Relaxed structures: Zn2Cd2SSeTe2

In Zn2Cd2SSeTe2, every Zn atom was replaced by Mg, Ge or Hg. Each began in the structure of Zn2Cd2SSeTe2, and the atoms and the lattice relaxed within its symmetry.

Zn2Cd2SSeTe2 (Pmm2), relaxed in r2SCAN (VASP):
{"group": "Pmm2", "cell": {"a": 4.229, "b": 8.623, "c": 6.09}, "sites": [["Cd", "2h", 0.5, 0.2583, 0.776], ["S", "1d", 0.5, 0.5, 0.0221], ["Se", "1c", 0.5, 0, 0.0184], ["Te", "2g", 0, 0.254, 0.4752], ["Zn", "1a", 0, 0, 0.2379], ["Zn", "1b", 0, 0.5, 0.2193]]}

Mg2Cd2SSeTe2 (Pmm2), relaxed in PBE (Quantum ESPRESSO):
{"group": "Pmm2", "cell": {"a": 4.434, "b": 8.905, "c": 6.204}, "sites": [["Cd", "2h", 0.5, 0.2579, 0.7743], ["Mg", "1a", 0, 0, 0.234], ["Mg", "1b", 0, 0.5, 0.2087], ["S", "1d", 0.5, 0.5, 0.0138], ["Se", "1c", 0.5, 0, 0.0109], ["Te", "2g", 0, 0.2556, 0.492]]}

Cd2Ge2SSeTe2 (Pmm2), unstable to distortion according to a learned potential, relaxed in PBE (Quantum ESPRESSO):
{"group": "Pmm2", "cell": {"a": 5.477, "b": 8.498, "c": 4.595}, "sites": [["Cd", "2h", 0.5, 0.2562, 0.7654], ["Ge", "1a", 0, 0, 0.1183], ["Ge", "1b", 0, 0.5, 0.1137], ["S", "1d", 0.5, 0.5, 0.0916], ["Se", "1c", 0.5, 0, 0.1053], ["Te", "2g", 0, 0.2512, 0.5202]]}

Cd2Hg2SSeTe2 (Pmm2), relaxed in r2SCAN (VASP):
{"group": "Pmm2", "cell": {"a": 4.472, "b": 8.957, "c": 6.26}, "sites": [["Cd", "2h", 0.5, 0.2587, 0.7742], ["Hg", "1a", 0, 0, 0.238], ["Hg", "1b", 0, 0.5, 0.2215], ["S", "1d", 0.5, 0.5, 0.9974], ["Se", "1c", 0.5, 0, 0.9936], ["Te", "2g", 0, 0.2539, 0.5005]]}

Cd2Hg2SSeTe2 (Pmm2), relaxed in PBE (Quantum ESPRESSO):
{"group": "Pmm2", "cell": {"a": 4.517, "b": 9.036, "c": 6.352}, "sites": [["Cd", "2h", 0.5, 0.2595, 0.7739], ["Hg", "1a", 0, 0, 0.2356], ["Hg", "1b", 0, 0.5, 0.2222], ["S", "1d", 0.5, 0.5, 0.998], ["Se", "1c", 0.5, 0, 0.9933], ["Te", "2g", 0, 0.2535, 0.5016]]}
